Relaxed structures: VFeN2

In VFeN2, every V atom was replaced by Cr, Co or Nb. Each began in the structure of VFeN2, and the atoms and the lattice relaxed within its symmetry.

CrFeN2 (P-4m2), held on the lattice of VFeN2, spin-polarized, relaxed in PBEsol (VASP):
{"group": "P-4m2", "cell": {"a": 3.061, "c": 4.217}, "sites": [["Cr", "1a", 0, 0, 0], ["Fe", "1c", 0.5, 0.5, 0.5], ["N", "2g", 0, 0.5, 0.2524]]}
